La2TiScO6 (R-3)

This crystal was built from La2FeAlO6 (R-3; itself made from LaAlO3 by substitution) by replacing Fe by Ti, then replacing Al by Sc.

How was it computed?
VASP relaxed the cell in PBEsol, with PBE PAW potentials (O, Sc_sv, Ti_sv, La), a 520 eV cutoff, Gaussian smearing of 0.1 eV. A copy was also relaxed with the machine-learned potential SevenNet-l3i5.

Computing times, on virtual CPUs of a shared server
Method | k-points | One run
PBEsol (VASP) | 7×7×7 | 3.5 min on 4 CPUs
SevenNet-l3i5 | n/a | under 1 s on 1 CPU
One run is the wall time to compute the 10-atom cell from scratch, at fixed geometry with those k-points, plus any analysis of its bands, orbitals and charges, which differs between methods.

The density of states is a broadened average over interpolated bands, and can be 20% or more from the value at the Fermi level itself. PBEsol often misses the gap of magnetic compounds like this one. The spins were started parallel, and another order may lie lower.

Where are the atoms?
The crystal is trigonal (R-3). Its primitive cell in JSON:
{"lattice_angstrom": [[2.8508, 1.6459, 4.4623], [-2.8508, 1.6459, 4.4623], [0.0, -3.2918, 4.4623]], "species": ["O", "O", "O", "O", "O", "O", "Sc", "Ti", "La", "La"], "fractional": [[0.8364, 0.2424, 0.6729], [0.2424, 0.6729, 0.8364], [0.6729, 0.8364, 0.2424], [0.1636, 0.7575, 0.3271], [0.3271, 0.1636, 0.7575], [0.7575, 0.3271, 0.1636], [0.5, 0.5, 0.5], [0.0, 0.0, 0.0], [0.2449, 0.2449, 0.2449], [0.7551, 0.7551, 0.7551]]}

What is known of its stability?
At 0 K, SevenNet-l3i5 finds it unstable, with imaginary vibration at the zone centre (down to 38i cm⁻¹).

What does the calculation predict?
Property | PBEsol | SevenNet-l3i5
Formation energy (eV/atom) | −3.464 | −3.351
Spin moment per atom (μB) | 0.10 | n/a
Volume per atom (Å³) | 12.56 | 13.00
Density of states at E_F (states/eV per atom) | 0.25 | n/a

It has no band gap in PBEsol, and the states at the Fermi level are mainly Ti d.